Relaxed structures from a DFT study of Al on Mg's site in MgO (Fm-3m)

They can include metastable forms, forms that only their symmetry keeps from distorting, and reference structures, such as a clean host or a free molecule. Many lattices were held, and may come from another functional.

A supercell with the defect (1 Al, 31 Mg and 32 O atoms, charge +1), relaxed in r2SCAN:
64
Lattice="0 8.3859 0 -8.3859 0 0 0 0 8.3859" pbc="T T T"
O -6.416 0.001 0
Mg -4.194 0.001 0
O -1.971 0.001 0
Al -0.001 0 0
O -0.001 1.971 0
Mg -6.283 2.104 0
O -4.194 2.076 0
Mg -2.104 2.104 0
O -6.311 4.194 0
Mg -4.194 4.194 0
O -2.076 4.194 0
Mg -0.001 4.194 0
Mg -6.283 6.283 0
O -4.194 6.311 0
Mg -2.104 6.283 0
O -0.001 6.416 0
O -0.001 0.001 1.97
Mg -6.283 0.001 2.103
O -4.194 0.001 2.075
Mg -2.104 0.001 2.104
O -6.295 2.092 2.092
Mg -4.194 2.101 2.1
O -2.092 2.092 2.092
Mg -0.001 2.104 2.104
Mg -6.286 4.194 2.1
O -4.194 4.194 2.089
Mg -2.101 4.194 2.1
O -0.001 4.194 2.075
O -6.295 6.295 2.092
Mg -4.194 6.286 2.1
O -2.092 6.295 2.092
Mg -0.001 6.283 2.104
O -6.311 0.001 4.193
Mg -4.194 0.001 4.193
O -2.076 0.001 4.193
Mg -0.001 0.001 4.193
Mg -6.286 2.101 4.193
O -4.194 2.09 4.193
Mg -2.101 2.101 4.193
O -0.001 2.076 4.193
O -6.298 4.194 4.193
Mg -4.194 4.194 4.193
O -2.09 4.194 4.193
Mg -0.001 4.194 4.193
Mg -6.286 6.286 4.193
O -4.194 6.297 4.193
Mg -2.101 6.286 4.193
O -0.001 6.311 4.193
Mg -6.283 0.001 6.282
O -4.194 0.001 6.311
Mg -2.104 0.001 6.282
O -6.295 2.092 6.294
Mg -4.194 2.101 6.286
O -2.092 2.092 6.294
Mg -0.001 2.104 6.282
Mg -6.286 4.194 6.286
O -4.194 4.194 6.297
Mg -2.101 4.194 6.286
O -0.001 4.194 6.311
O -6.295 6.295 6.294
Mg -4.194 6.286 6.286
O -2.092 6.295 6.294
Mg -0.001 6.283 6.282
O -0.001 0.001 6.416

A supercell with the defect (1 Al, 107 Mg and 108 O atoms, charge +1), relaxed in r2SCAN:
216
Lattice="0 12.5789 0 -12.5789 0 0 0 0 12.5789" pbc="T T T"
O -10.612 0 0
Mg -8.367 0 0
O -6.289 0 0
Mg -4.212 0 0
O -1.967 0 0
Al 0 0.001 0
O 0 1.967 0
Mg -10.474 2.105 0
O -8.399 2.082 0
Mg -6.29 2.098 0
O -4.18 2.082 0
Mg -2.105 2.105 0
O -10.497 4.181 0
Mg -8.385 4.194 0
O -6.29 4.188 0
Mg -4.194 4.194 0
O -2.082 4.18 0
Mg 0 4.212 0
Mg -10.482 6.29 0
O -8.392 6.29 0
Mg -6.29 6.29 0
O -4.188 6.29 0
Mg -2.098 6.29 0
O 0 6.29 0
O -10.497 8.399 0
Mg -8.385 8.385 0
O -6.29 8.392 0
Mg -4.194 8.386 0
O -2.082 8.399 0
Mg 0 8.367 0
Mg -10.474 10.474 0
O -8.399 10.497 0
Mg -6.29 10.482 0
O -4.18 10.497 0
Mg -2.105 10.475 0
O 0 10.613 0
O 0 0 1.967
Mg -10.474 0 2.105
O -8.399 0 2.082
Mg -6.29 0 2.098
O -4.18 0 2.082
Mg -2.105 0 2.105
O -10.489 2.09 2.09
Mg -8.385 2.099 2.099
O -6.29 2.093 2.093
Mg -4.194 2.099 2.099
O -2.09 2.09 2.09
Mg 0 2.105 2.105
Mg -10.48 4.194 2.099
O -8.389 4.19 2.093
Mg -6.29 4.194 2.097
O -4.19 4.19 2.093
Mg -2.099 4.194 2.099
O 0 4.18 2.082
O -10.486 6.29 2.093
Mg -8.386 6.29 2.097
O -6.29 6.29 2.094
Mg -4.194 6.29 2.097
O -2.093 6.29 2.093
Mg 0 6.29 2.098
Mg -10.48 8.385 2.099
O -8.389 8.389 2.093
Mg -6.29 8.386 2.097
O -4.19 8.389 2.093
Mg -2.099 8.385 2.099
O 0 8.399 2.082
O -10.489 10.489 2.09
Mg -8.385 10.48 2.099
O -6.29 10.486 2.093
Mg -4.194 10.48 2.099
O -2.09 10.489 2.09
Mg 0 10.475 2.105
O -10.497 0 4.18
Mg -8.386 0 4.194
O -6.29 0 4.188
Mg -4.194 0 4.194
O -2.082 0 4.18
Mg 0 0 4.212
Mg -10.48 2.099 4.194
O -8.389 2.093 4.19
Mg -6.29 2.097 4.193
O -4.19 2.093 4.19
Mg -2.099 2.099 4.194
O 0 2.082 4.18
O -10.487 4.19 4.19
Mg -8.385 4.194 4.194
O -6.29 4.191 4.191
Mg -4.194 4.194 4.194
O -2.093 4.19 4.19
Mg 0 4.194 4.194
Mg -10.482 6.29 4.193
O -8.388 6.29 4.191
Mg -6.29 6.29 4.193
O -4.191 6.29 4.191
Mg -2.097 6.29 4.193
O 0 6.29 4.188
O -10.487 8.389 4.19
Mg -8.385 8.385 4.194
O -6.29 8.388 4.191
Mg -4.194 8.385 4.194
O -2.093 8.389 4.19
Mg 0 8.386 4.194
Mg -10.48 10.48 4.194
O -8.389 10.486 4.19
Mg -6.29 10.482 4.193
O -4.19 10.486 4.19
Mg -2.099 10.48 4.194
O 0 10.497 4.18
Mg -10.482 0 6.289
O -8.392 0 6.289
Mg -6.29 0 6.289
O -4.188 0 6.289
Mg -2.098 0 6.289
O 0 0 6.29
O -10.486 2.093 6.289
Mg -8.386 2.097 6.289
O -6.29 2.094 6.289
Mg -4.194 2.097 6.289
O -2.093 2.093 6.289
Mg 0 2.098 6.29
Mg -10.482 4.194 6.289
O -8.388 4.191 6.289
Mg -6.29 4.193 6.289
O -4.191 4.191 6.289
Mg -2.097 4.194 6.289
O 0 4.188 6.289
O -10.485 6.29 6.289
Mg -8.386 6.29 6.289
O -6.29 6.29 6.289
Mg -4.193 6.29 6.289
O -2.094 6.29 6.289
Mg 0 6.29 6.289
Mg -10.482 8.386 6.289
O -8.388 8.388 6.289
Mg -6.29 8.386 6.289
O -4.191 8.388 6.289
Mg -2.097 8.386 6.289
O 0 8.392 6.289
O -10.486 10.486 6.289
Mg -8.386 10.482 6.289
O -6.29 10.485 6.289
Mg -4.194 10.482 6.289
O -2.093 10.486 6.289
Mg 0 10.482 6.289
O -10.497 0 8.399
Mg -8.386 0 8.385
O -6.29 0 8.391
Mg -4.194 0 8.385
O -2.082 0 8.398
Mg 0 0 8.367
Mg -10.48 2.099 8.385
O -8.389 2.093 8.389
Mg -6.29 2.097 8.385
O -4.19 2.093 8.389
Mg -2.099 2.099 8.385
O 0 2.082 8.399
O -10.487 4.19 8.389
Mg -8.385 4.194 8.385
O -6.29 4.191 8.388
Mg -4.194 4.194 8.385
O -2.093 4.19 8.389
Mg 0 4.194 8.385
Mg -10.482 6.29 8.385
O -8.388 6.29 8.388
Mg -6.29 6.29 8.386
O -4.191 6.29 8.388
Mg -2.097 6.29 8.385
O 0 6.29 8.391
O -10.487 8.389 8.389
Mg -8.385 8.385 8.385
O -6.29 8.388 8.388
Mg -4.194 8.385 8.385
O -2.093 8.389 8.389
Mg 0 8.385 8.385
Mg -10.48 10.48 8.385
O -8.389 10.486 8.389
Mg -6.29 10.482 8.385
O -4.19 10.487 8.389
Mg -2.099 10.48 8.385
O 0 10.497 8.399
Mg -10.474 0 10.474
O -8.399 0 10.497
Mg -6.29 0 10.481
O -4.18 0 10.497
Mg -2.105 0 10.474
O -10.489 2.09 10.489
Mg -8.385 2.099 10.48
O -6.29 2.093 10.486
Mg -4.194 2.099 10.48
O -2.09 2.09 10.489
Mg 0 2.105 10.474
Mg -10.48 4.194 10.48
O -8.389 4.19 10.486
Mg -6.29 4.194 10.482
O -4.19 4.19 10.486
Mg -2.099 4.194 10.48
O 0 4.18 10.497
O -10.486 6.29 10.486
Mg -8.386 6.29 10.482
O -6.29 6.29 10.485
Mg -4.194 6.29 10.482
O -2.093 6.29 10.486
Mg 0 6.29 10.481
Mg -10.48 8.385 10.48
O -8.389 8.389 10.486
Mg -6.29 8.386 10.482
O -4.19 8.389 10.486
Mg -2.099 8.385 10.48
O 0 8.399 10.497
O -10.489 10.489 10.489
Mg -8.385 10.48 10.48
O -6.29 10.486 10.486
Mg -4.194 10.48 10.48
O -2.09 10.489 10.489
Mg 0 10.474 10.474
O 0 0 10.612

A supercell with the defect (1 Al, 31 Mg and 32 O atoms, charge +1), relaxed in HSE06 with r2SCAN's correction to the forces for the k-mesh:
64
Lattice="0 8.3936 0 -8.3936 0 0 0 0 8.3936" pbc="T T T"
O -6.425 0.001 0
Mg -4.197 0.001 0
O -1.97 0.001 0
Al -0.001 0 0
O -0.001 1.97 0
Mg -6.29 2.105 0
O -4.197 2.077 0
Mg -2.105 2.105 0
O -6.318 4.197 0
Mg -4.197 4.197 0
O -2.077 4.197 0
Mg -0.001 4.197 0
Mg -6.29 6.29 0
O -4.197 6.318 0
Mg -2.105 6.29 0
O -0.001 6.425 0
O -0.001 0.001 1.969
Mg -6.29 0.001 2.105
O -4.197 0.001 2.076
Mg -2.105 0.001 2.105
O -6.301 2.094 2.094
Mg -4.197 2.103 2.102
O -2.094 2.094 2.094
Mg -0.001 2.105 2.105
Mg -6.292 4.197 2.102
O -4.197 4.197 2.091
Mg -2.103 4.197 2.102
O -0.001 4.197 2.076
O -6.301 6.301 2.094
Mg -4.197 6.292 2.102
O -2.094 6.301 2.094
Mg -0.001 6.289 2.105
O -6.318 0.001 4.197
Mg -4.197 0.001 4.197
O -2.077 0.001 4.197
Mg -0.001 0.001 4.197
Mg -6.292 2.103 4.197
O -4.197 2.091 4.197
Mg -2.103 2.103 4.197
O -0.001 2.077 4.197
O -6.304 4.197 4.197
Mg -4.197 4.197 4.197
O -2.091 4.197 4.197
Mg -0.001 4.197 4.197
Mg -6.292 6.292 4.197
O -4.197 6.303 4.197
Mg -2.103 6.292 4.197
O -0.001 6.318 4.197
Mg -6.29 0.001 6.289
O -4.197 0.001 6.317
Mg -2.105 0.001 6.289
O -6.301 2.094 6.3
Mg -4.197 2.103 6.292
O -2.094 2.094 6.3
Mg -0.001 2.105 6.289
Mg -6.292 4.197 6.292
O -4.197 4.197 6.303
Mg -2.103 4.197 6.292
O -0.001 4.197 6.317
O -6.301 6.301 6.3
Mg -4.197 6.292 6.292
O -2.094 6.301 6.3
Mg -0.001 6.29 6.289
O -0.001 0.001 6.424

A supercell with the defect (1 Al, 31 Mg and 32 O atoms, charge +1), relaxed in PBEsol with r2SCAN's correction to the forces for the k-mesh:
64
Lattice="0 8.4158 0 -8.4158 0 0 0 0 8.4158" pbc="T T T"
O -6.44 0.001 0
Mg -4.208 0.001 0
O -1.977 0.001 0
Al -0.001 0 0
O -0.001 1.977 0
Mg -6.306 2.111 0
O -4.209 2.083 0
Mg -2.111 2.111 0
O -6.334 4.209 0
Mg -4.209 4.208 0
O -2.083 4.209 0
Mg -0.001 4.208 0
Mg -6.306 6.306 0
O -4.209 6.334 0
Mg -2.111 6.306 0
O -0.001 6.44 0
O -0.001 0.001 1.977
Mg -6.306 0.001 2.111
O -4.209 0.001 2.082
Mg -2.111 0.001 2.111
O -6.317 2.1 2.099
Mg -4.209 2.108 2.108
O -2.1 2.1 2.099
Mg -0.001 2.111 2.111
Mg -6.309 4.209 2.108
O -4.209 4.209 2.097
Mg -2.108 4.209 2.108
O -0.001 4.209 2.082
O -6.317 6.317 2.099
Mg -4.209 6.309 2.108
O -2.1 6.317 2.099
Mg -0.001 6.306 2.111
O -6.334 0.001 4.208
Mg -4.209 0.001 4.208
O -2.083 0.001 4.208
Mg -0.001 0.001 4.208
Mg -6.309 2.108 4.208
O -4.209 2.097 4.208
Mg -2.108 2.108 4.208
O -0.001 2.083 4.208
O -6.32 4.209 4.208
Mg -4.209 4.209 4.208
O -2.097 4.209 4.208
Mg -0.001 4.208 4.208
Mg -6.309 6.309 4.208
O -4.209 6.32 4.208
Mg -2.108 6.309 4.208
O -0.001 6.334 4.208
Mg -6.306 0.001 6.305
O -4.209 0.001 6.333
Mg -2.111 0.001 6.305
O -6.317 2.1 6.317
Mg -4.209 2.108 6.308
O -2.1 2.1 6.317
Mg -0.001 2.111 6.305
Mg -6.309 4.209 6.308
O -4.209 4.209 6.319
Mg -2.108 4.209 6.308
O -0.001 4.209 6.333
O -6.317 6.317 6.317
Mg -4.209 6.309 6.308
O -2.1 6.317 6.317
Mg -0.001 6.306 6.305
O -0.001 0.001 6.439
